Relaxed structures: CaVO3

In CaVO3, one Ca atom in 8 was replaced by Na, Sc or Bi. All runs used one cell of 40 atoms, in which the atoms and the lattice relaxed.

Na substituting for Ca in CaVO3 (Pnma), 1 in 8, relaxed in r2SCAN:
40
Lattice="-5.3069 0 -5.2833 5.2946 0 -5.271 -0.0062 -7.5044 -5.2771" pbc="T T T"
V -0.017 -7.499 -15.809
O -1.178 -7.305 -14.349
V -2.653 -7.496 -13.201
V 2.617 -7.489 -13.189
Na 0.106 -5.628 -13.205
O -0.043 -5.628 -10.816
V -0.01 -7.484 -10.568
V -0.01 -3.772 -10.568
Ca -2.523 -5.628 -10.535
Ca 2.797 -5.628 -10.535
O 0.021 -1.881 -10.262
O -3.798 -7.332 -9.43
O 1.494 -7.297 -9.413
O 1.494 -3.959 -9.413
O -3.798 -3.925 -9.43
O -1.16 -7.285 -9.062
O -1.16 -3.972 -9.062
O 4.129 -3.952 -9.066
O -2.602 -1.875 -8.205
O 2.699 -1.877 -8.199
Ca 0.133 -5.628 -7.936
V -2.678 -3.768 -7.918
V 2.654 -3.761 -7.918
Ca -0.163 -1.878 -7.893
O -2.692 -5.628 -7.645
O 2.565 -5.628 -7.629
O -4.143 -3.524 -6.765
O 1.141 -3.531 -6.774
O 1.157 -0.229 -6.758
O -1.509 -3.554 -6.421
O 3.79 -3.55 -6.412
O -1.511 -0.203 -6.418
O 3.792 -0.198 -6.415
O -0.033 -5.628 -5.568
V -0.005 -3.758 -5.255
Ca -2.808 -1.882 -5.3
Ca 2.492 -1.87 -5.294
O 0.027 -1.871 -4.985
Ca -0.157 -1.874 -2.616
O 1.147 -0.222 -1.497

Na substituting for Ca in CaVO3 (Pnma), 1 in 8, relaxed in PBEsol:
40
Lattice="-5.2925 0 -5.2607 5.2808 0 -5.2489 -0.0059 -7.4713 -5.2548" pbc="T T T"
V -0.014 -7.468 -15.747
O -1.173 -7.273 -14.287
Na 0.109 -5.603 -13.151
V -2.643 -7.463 -13.144
V 2.612 -7.456 -13.136
O -0.046 -5.603 -10.773
V -0.006 -7.451 -10.523
Ca -2.504 -5.603 -10.485
Ca 2.804 -5.603 -10.492
V -0.006 -3.756 -10.523
O 0.026 -1.875 -10.214
O -3.782 -7.296 -9.392
O 1.494 -7.257 -9.375
O 1.494 -3.95 -9.375
O -3.782 -3.911 -9.392
O -1.152 -7.25 -9.018
O -1.152 -3.957 -9.018
O 4.12 -3.934 -9.026
O -2.596 -1.868 -8.176
O 2.691 -1.868 -8.17
Ca 0.148 -5.603 -7.907
V -2.669 -3.751 -7.887
V 2.65 -3.744 -7.884
Ca -0.174 -1.868 -7.858
O -2.686 -5.603 -7.608
O 2.561 -5.603 -7.587
O 1.13 -3.512 -6.751
O -4.136 -3.503 -6.735
O 1.151 -0.233 -6.73
O -1.51 -3.533 -6.389
O 3.774 -3.528 -6.383
O -1.512 -0.207 -6.388
O 3.777 -0.202 -6.383
O -0.033 -5.603 -5.551
Ca -2.813 -1.874 -5.28
Ca 2.474 -1.862 -5.274
V -0.002 -3.739 -5.238
O 0.032 -1.861 -4.959
Ca -0.168 -1.868 -2.603
O 1.136 -0.224 -1.496

Sc substituting for Ca in CaVO3 (Pnma), 1 in 8, spin-polarized, relaxed in r2SCAN:
40
Lattice="-5.377 0 -5.2684 5.3847 0 -5.2754 0.0039 -7.4938 -5.2719" pbc="T T T"
O -1.03 -7.081 -14.17
Sc 0.362 -5.62 -13.355
V -2.685 -7.49 -13.152
O -0.059 -5.62 -11.223
V 0.016 -7.482 -10.589
V 0.016 -3.759 -10.589
Ca -2.448 -5.62 -10.528
Ca 2.929 -5.62 -10.457
O 0.093 -1.822 -10.136
O 1.499 -7.213 -9.47
O 1.499 -4.028 -9.47
O -3.867 -7.103 -9.389
O -3.867 -4.137 -9.389
O -1.188 -7.163 -9.003
O -1.188 -4.077 -9.003
O 4.347 -4.16 -8.902
O 2.815 -1.914 -8.324
O -2.566 -1.833 -8.32
V -2.668 -7.488 -7.903
Ca 0.236 -5.62 -7.933
V -2.668 -3.753 -7.903
V 2.692 -3.75 -7.884
Ca -0.216 -1.884 -7.857
O 2.575 -5.62 -7.56
O -2.926 -5.62 -7.454
O 1.154 -3.481 -6.784
O -4.205 -3.409 -6.828
O 1.176 -0.338 -6.832
O 3.832 -0.254 -6.352
O -1.549 -3.493 -6.348
O 3.85 -3.443 -6.335
O -1.53 -0.304 -6.332
O -0.102 -5.62 -5.662
V -0.009 -3.747 -5.263
Ca -2.928 -1.879 -5.329
Ca 2.452 -1.868 -5.333
V 5.372 0 -5.266
O 0.089 -1.925 -4.864
Ca -0.22 -1.863 -2.585
O 1.151 -0.266 -1.512

Sc substituting for Ca in CaVO3 (Pnma), 1 in 8, spin-polarized, relaxed in PBEsol (doubtful):
40
Lattice="-5.3434 0 -5.234 5.3315 0 -5.221 -0.0059 -7.4419 -5.2275" pbc="T T T"
O -1.05 -7.052 -14.059
Sc 0.328 -5.581 -13.189
V -2.7 -7.435 -13.047
O -0.077 -5.581 -11.064
V -0.025 -3.703 -10.475
Ca -2.437 -5.581 -10.446
Ca 2.883 -5.581 -10.378
O 0.033 -1.841 -10.108
O 1.515 -7.184 -9.36
O 1.515 -3.979 -9.36
O -3.843 -7.108 -9.311
O -3.843 -4.055 -9.311
O -1.154 -7.144 -8.968
O -1.154 -4.018 -8.968
O 4.294 -4.111 -8.825
O -2.588 -1.853 -8.203
O 2.749 -1.868 -8.196
Ca 0.22 -5.581 -7.886
V -2.671 -3.709 -7.838
V 2.643 -3.728 -7.813
Ca -0.232 -1.847 -7.8
V 2.667 -0.012 -7.831
O -2.873 -5.581 -7.454
O 2.538 -5.581 -7.486
O -4.211 -3.433 -6.754
O 1.14 -3.469 -6.711
O 1.127 -0.288 -6.747
O -1.546 -3.492 -6.32
O 3.78 -3.437 -6.31
O -1.558 -0.284 -6.317
O 3.792 -0.229 -6.313
O -0.071 -5.581 -5.596
Ca -2.907 -1.872 -5.275
Ca 2.431 -1.849 -5.268
V -0.006 -7.432 -5.241
V -0.006 -3.731 -5.241
V -0.019 -0.018 -5.247
O 0.039 -1.88 -4.88
Ca -0.226 -1.874 -2.573
O 1.146 -0.252 -1.484

Bi substituting for Ca in CaVO3 (Pnma), 1 in 8, spin-polarized, relaxed in r2SCAN:
40
Lattice="-5.3696 0 -5.305 5.3867 0 -5.3223 0.0086 -7.5576 -5.3136" pbc="T T T"
O -1.127 -7.297 -14.416
Bi 0.277 -5.668 -13.296
O -0.07 -5.668 -11.011
Ca -2.464 -5.668 -10.594
Ca 2.909 -5.668 -10.575
V 0.011 -3.745 -10.599
O 0.094 -1.865 -10.266
O -3.814 -7.278 -9.488
O 1.536 -7.298 -9.511
O -3.814 -4.058 -9.488
O 1.536 -4.038 -9.511
O -1.136 -7.307 -9.088
O -1.136 -4.029 -9.088
O 4.242 -4.039 -9.111
O -2.609 -1.875 -8.323
O 2.769 -1.904 -8.332
Ca 0.219 -5.668 -8.013
V 2.683 -3.775 -7.963
V -2.641 -3.739 -7.97
Ca -0.187 -1.864 -7.935
O -2.771 -5.668 -7.581
O 2.628 -5.668 -7.635
O 1.158 -0.271 -6.852
O -4.22 -3.508 -6.843
O 1.156 -3.527 -6.844
O -1.528 -3.505 -6.452
O 3.85 -0.274 -6.46
O 3.854 -3.509 -6.437
O -1.525 -0.27 -6.429
O -0.075 -5.668 -5.675
Ca 2.492 -1.888 -5.356
V 0.006 -3.772 -5.348
Ca -2.887 -1.89 -5.348
V 0.002 -0.034 -5.285
O 0.086 -1.914 -4.952
V -2.65 -0.039 -2.656
Ca -0.196 -1.915 -2.621
V 2.675 -0.003 -2.649
O 1.148 -0.252 -1.53
V -0.003 -0.007 -0.034

Bi substituting for Ca in CaVO3 (Pnma), 1 in 8, spin-polarized, relaxed in PBEsol (doubtful):
40
Lattice="-5.3261 0 -5.2684 5.3464 0 -5.289 0.0102 -7.513 -5.2787" pbc="T T T"
O -1.108 -7.282 -14.311
Bi 0.253 -5.635 -13.207
O -0.054 -5.635 -10.881
Ca -2.452 -5.635 -10.541
Ca 2.887 -5.635 -10.511
V 0.011 -3.719 -10.529
O 0.08 -1.868 -10.256
O -3.782 -7.266 -9.43
O 1.541 -7.291 -9.439
O -3.782 -4.003 -9.43
O 1.541 -3.979 -9.439
O -1.115 -7.3 -9.033
O -1.115 -3.97 -9.033
O 4.218 -3.988 -9.043
O -2.604 -1.874 -8.221
O 2.732 -1.882 -8.231
Ca 0.216 -5.635 -7.947
V -2.619 -3.723 -7.914
V 2.66 -3.745 -7.914
Ca -0.178 -1.854 -7.889
O -2.705 -5.635 -7.575
O 2.617 -5.635 -7.612
O -4.192 -3.52 -6.793
O 1.15 -3.531 -6.801
O 1.144 -0.237 -6.804
O -1.513 -3.51 -6.404
O 3.816 -3.516 -6.404
O -1.521 -0.241 -6.394
O 3.823 -0.246 -6.415
O -0.063 -5.635 -5.612
V 0.01 -3.748 -5.311
Ca -2.854 -1.876 -5.305
Ca 2.482 -1.881 -5.315
V 0.001 -0.038 -5.251
O 0.07 -1.889 -4.977
Ca -0.188 -1.903 -2.61
V -2.629 -0.034 -2.636
V 2.649 -0.012 -2.635
O 1.14 -0.226 -1.522
V 0 -0.009 -0.033
